Relaxed structures: ScNbGe

In ScNbGe, a fraction x of the Ge atoms was replaced by Sn. Every composition used one cell of 12 atoms with 4 of these sites, and the atoms and the lattice relaxed.

ScNbGe (P4/nmm), relaxed in TM (VASP):
{"group": "P4/nmm", "origin": 2, "cell": {"a": 3.896, "c": 7.397}, "sites": [["Ge", "2c", 0.25, 0.25, 0.2658], ["Nb", "2a", 0.25, 0.75, 0], ["Sc", "2c", 0.25, 0.25, 0.648]]}

ScNbGe (P4/nmm), relaxed in r2SCAN+rVV10 (our DFT code):
{"group": "P4/nmm", "origin": 2, "cell": {"a": 3.905, "c": 7.405}, "sites": [["Ge", "2c", 0.25, 0.25, 0.2662], ["Nb", "2a", 0.25, 0.75, 0], ["Sc", "2c", 0.25, 0.25, 0.6482]]}

ScNbGe (P4/nmm), relaxed in HSE06 (our DFT code):
{"group": "P4/nmm", "origin": 2, "cell": {"a": 3.916, "c": 7.393}, "sites": [["Ge", "2c", 0.25, 0.25, 0.2642], ["Nb", "2a", 0.25, 0.75, 0], ["Sc", "2c", 0.25, 0.25, 0.6492]]}

ScNbGe (P4/nmm), relaxed in HISS+SOC (our DFT code):
{"group": "P4/nmm", "origin": 2, "cell": {"a": 3.911, "c": 7.373}, "sites": [["Ge", "2c", 0.25, 0.25, 0.2637], ["Nb", "2a", 0.25, 0.75, 0], ["Sc", "2c", 0.25, 0.25, 0.6492]]}

Sc4Nb4SnGe3 (I4mm), relaxed in PBEsol (our DFT code):
{"group": "I4mm", "cell": {"a": 5.54, "c": 14.943}, "sites": [["Ge", "2a", 0, 0, 0.6194], ["Ge", "4b", 0, 0.5, 0.3832], ["Nb", "8c", 0.248, 0.248, 0.7525], ["Sc", "2a", 0, 0, 0.4265], ["Sc", "2a", 0, 0, 0.9204], ["Sc", "4b", 0, 0.5, 0.0722], ["Sn", "2a", 0, 0, 0.1131]]}

Sc4Nb4SnGe3 (I4mm), relaxed in r2SCAN+rVV10 (our DFT code):
{"group": "I4mm", "cell": {"a": 5.585, "c": 14.993}, "sites": [["Ge", "2a", 0, 0, 0.6193], ["Ge", "4b", 0, 0.5, 0.3833], ["Nb", "8c", 0.2479, 0.2479, 0.7524], ["Sc", "2a", 0, 0, 0.426], ["Sc", "2a", 0, 0, 0.92], ["Sc", "4b", 0, 0.5, 0.0727], ["Sn", "2a", 0, 0, 0.1131]]}

Sc4Nb4SnGe3 (I4mm), relaxed in HISS+SOC (our DFT code):
{"group": "I4mm", "cell": {"a": 5.596, "c": 14.921}, "sites": [["Ge", "2a", 0, 0, 0.6206], ["Ge", "4b", 0, 0.5, 0.382], ["Nb", "8c", 0.2479, 0.2479, 0.7523], ["Sc", "2a", 0, 0, 0.4255], ["Sc", "2a", 0, 0, 0.9197], ["Sc", "4b", 0, 0.5, 0.0735], ["Sn", "2a", 0, 0, 0.1141]]}

Sc2Nb2SnGe (Imma), relaxed in PBEsol (our DFT code):
{"group": "Imma", "cell": {"a": 5.597, "b": 5.61, "c": 15.096}, "sites": [["Ge", "4e", 0, 0.25, 0.6192], ["Nb", "8g", 0.25, 0.0046, 0.75], ["Sc", "4e", 0, 0.25, 0.428], ["Sc", "4e", 0, 0.25, 0.9206], ["Sn", "4e", 0, 0.25, 0.1124]]}

Sc2Nb2SnGe (Imma), relaxed in TM (VASP):
{"group": "Imma", "cell": {"a": 5.625, "b": 5.636, "c": 15.123}, "sites": [["Ge", "4e", 0, 0.25, 0.3812], ["Nb", "8g", 0.25, 0.0048, 0.25], ["Sc", "4e", 0, 0.25, 0.079], ["Sc", "4e", 0, 0.25, 0.5721], ["Sn", "4e", 0, 0.25, 0.8872]]}

Sc2Nb2SnGe (Imma), relaxed in r2SCAN+rVV10 (our DFT code):
{"group": "Imma", "cell": {"a": 5.644, "b": 5.656, "c": 15.148}, "sites": [["Ge", "4e", 0, 0.25, 0.6191], ["Nb", "8g", 0.25, 0.0047, 0.75], ["Sc", "4e", 0, 0.25, 0.4273], ["Sc", "4e", 0, 0.25, 0.9201], ["Sn", "4e", 0, 0.25, 0.1124]]}

Sc2Nb2SnGe (Imma), relaxed in HSE06 (our DFT code):
{"group": "Imma", "cell": {"a": 5.658, "b": 5.669, "c": 15.121}, "sites": [["Ge", "4e", 0, 0.25, 0.8799], ["Nb", "8g", 0.25, 0.0047, 0.75], ["Sc", "4e", 0, 0.25, 0.0732], ["Sc", "4e", 0, 0.25, 0.5802], ["Sn", "4e", 0, 0.25, 0.3867]]}

Sc2Nb2SnGe (Imma), relaxed in HISS+SOC (our DFT code):
{"group": "Imma", "cell": {"a": 5.665, "b": 5.675, "c": 15.046}, "sites": [["Ge", "4e", 0, 0.25, 0.8798], ["Nb", "8g", 0.25, 0.0056, 0.75], ["Sc", "4e", 0, 0.25, 0.0741], ["Sc", "4e", 0, 0.25, 0.5808], ["Sn", "4e", 0, 0.25, 0.3865]]}

Sc4Nb4Sn3Ge (I4mm), relaxed in PBEsol (our DFT code):
{"group": "I4mm", "cell": {"a": 5.659, "c": 15.258}, "sites": [["Ge", "2a", 0, 0, 0.881], ["Nb", "8c", 0.2475, 0.2475, 0.7526], ["Sc", "2a", 0, 0, 0.0699], ["Sc", "2a", 0, 0, 0.5787], ["Sc", "4b", 0, 0.5, 0.4212], ["Sn", "2a", 0, 0, 0.3882], ["Sn", "4b", 0, 0.5, 0.1147]]}

Sc4Nb4Sn3Ge (I4mm), relaxed in r2SCAN+rVV10 (our DFT code):
{"group": "I4mm", "cell": {"a": 5.707, "c": 15.313}, "sites": [["Ge", "2a", 0, 0, 0.8811], ["Nb", "8c", 0.2474, 0.2474, 0.7525], ["Sc", "2a", 0, 0, 0.0709], ["Sc", "2a", 0, 0, 0.5793], ["Sc", "4b", 0, 0.5, 0.4207], ["Sn", "2a", 0, 0, 0.3882], ["Sn", "4b", 0, 0.5, 0.1147]]}

Sc4Nb4Sn3Ge (I4mm), relaxed in HISS+SOC (our DFT code):
{"group": "I4mm", "cell": {"a": 5.737, "c": 15.174}, "sites": [["Ge", "2a", 0, 0, 0.8802], ["Nb", "8c", 0.2464, 0.2464, 0.7523], ["Sc", "2a", 0, 0, 0.0731], ["Sc", "2a", 0, 0, 0.581], ["Sc", "4b", 0, 0.5, 0.4191], ["Sn", "2a", 0, 0, 0.387], ["Sn", "4b", 0, 0.5, 0.1155]]}

ScNbSn (P4/nmm), relaxed in r2SCAN (our DFT code):
{"group": "P4/nmm", "origin": 2, "cell": {"a": 4.092, "c": 7.746}, "sites": [["Nb", "2a", 0.25, 0.75, 0], ["Sc", "2c", 0.25, 0.25, 0.658], ["Sn", "2c", 0.25, 0.25, 0.2715]]}

ScNbSn (P4/nmm), relaxed in TM (VASP):
{"group": "P4/nmm", "origin": 2, "cell": {"a": 4.07, "c": 7.701}, "sites": [["Nb", "2a", 0.25, 0.75, 0], ["Sc", "2c", 0.25, 0.25, 0.3426], ["Sn", "2c", 0.25, 0.25, 0.7279]]}

ScNbSn (P4/nmm), relaxed in r2SCAN+rVV10 (our DFT code):
{"group": "P4/nmm", "origin": 2, "cell": {"a": 4.08, "c": 7.721}, "sites": [["Nb", "2a", 0.25, 0.75, 0], ["Sc", "2c", 0.25, 0.25, 0.6579], ["Sn", "2c", 0.25, 0.25, 0.2719]]}

ScNbSn (P4/nmm), relaxed in HISS+SOC (our DFT code):
{"group": "P4/nmm", "origin": 2, "cell": {"a": 4.109, "c": 7.634}, "sites": [["Nb", "2a", 0.25, 0.75, 0], ["Sc", "2c", 0.25, 0.25, 0.6631], ["Sn", "2c", 0.25, 0.25, 0.2703]]}
